Relaxed structures: TiPtS4

In TiPtS4, every S atom was replaced by Se or Te. Each began in the structure of TiPtS4, and the atoms and the lattice relaxed within its symmetry.

TiPtS4 (P-3m1), relaxed in r2SCAN+D3(BJ) (VASP):
{"group": "P-3m1", "cell": {"a": 3.482, "c": 21.835}, "sites": [["Pt", "2c", 0, 0, 0.1207], ["S", "2d", "1/3", "2/3", 0.1786], ["S", "2d", "1/3", "2/3", 0.434], ["S", "2d", "1/3", "2/3", 0.6919], ["S", "2d", "1/3", "2/3", 0.9369], ["Ti", "2c", 0, 0, 0.3711]]}

TiPtSe4 (P-3m1), relaxed in r2SCAN+D3(BJ) (VASP):
{"group": "P-3m1", "cell": {"a": 3.644, "c": 22.714}, "sites": [["Pt", "2c", 0, 0, 0.1199], ["Se", "2d", "1/3", "2/3", 0.1791], ["Se", "2d", "1/3", "2/3", 0.4351], ["Se", "2d", "1/3", "2/3", 0.695], ["Se", "2d", "1/3", "2/3", 0.939], ["Ti", "2c", 0, 0, 0.3702]]}

TiPtSe4 (P-3m1), relaxed in rev-vdW-DF2 (VASP):
{"group": "P-3m1", "cell": {"a": 3.663, "c": 22.241}, "sites": [["Pt", "2c", 0, 0, 0.1187], ["Se", "2d", "1/3", "2/3", 0.1799], ["Se", "2d", "1/3", "2/3", 0.4358], ["Se", "2d", "1/3", "2/3", 0.6982], ["Se", "2d", "1/3", "2/3", 0.9421], ["Ti", "2c", 0, 0, 0.3691]]}

TiPtTe4 (P-3m1), relaxed in r2SCAN+D3(BJ) (VASP):
{"group": "P-3m1", "cell": {"a": 3.938, "c": 23.652}, "sites": [["Pt", "2c", 0, 0, 0.1153], ["Te", "2d", "1/3", "2/3", 0.1752], ["Te", "2d", "1/3", "2/3", 0.4344], ["Te", "2d", "1/3", "2/3", 0.7031], ["Te", "2d", "1/3", "2/3", 0.9435], ["Ti", "2c", 0, 0, 0.3659]]}

TiPtTe4 (P-3m1), relaxed in rev-vdW-DF2 (VASP):
{"group": "P-3m1", "cell": {"a": 3.951, "c": 23.43}, "sites": [["Pt", "2c", 0, 0, 0.1162], ["Te", "2d", "1/3", "2/3", 0.1774], ["Te", "2d", "1/3", "2/3", 0.4356], ["Te", "2d", "1/3", "2/3", 0.704], ["Te", "2d", "1/3", "2/3", 0.9441], ["Ti", "2c", 0, 0, 0.3661]]}

TiPtSe4 (P-3m1), held on the lattice of TiPtS4, relaxed in r2SCAN+D3(BJ) (VASP):
{"group": "P-3m1", "cell": {"a": 3.482, "c": 21.838}, "sites": [["Pt", "2c", 0, 0, 0.1211], ["Se", "2d", "1/3", "2/3", 0.186], ["Se", "2d", "1/3", "2/3", 0.4404], ["Se", "2d", "1/3", "2/3", 0.6985], ["Se", "2d", "1/3", "2/3", 0.9436], ["Ti", "2c", 0, 0, 0.3711]]}

TiPtSe4 (P-3m1), held on the lattice of TiPtS4, relaxed in rev-vdW-DF2 (VASP):
{"group": "P-3m1", "cell": {"a": 3.494, "c": 21.447}, "sites": [["Pt", "2c", 0, 0, 0.1202], ["Se", "2d", "1/3", "2/3", 0.1872], ["Se", "2d", "1/3", "2/3", 0.4413], ["Se", "2d", "1/3", "2/3", 0.7012], ["Se", "2d", "1/3", "2/3", 0.9465], ["Ti", "2c", 0, 0, 0.3704]]}
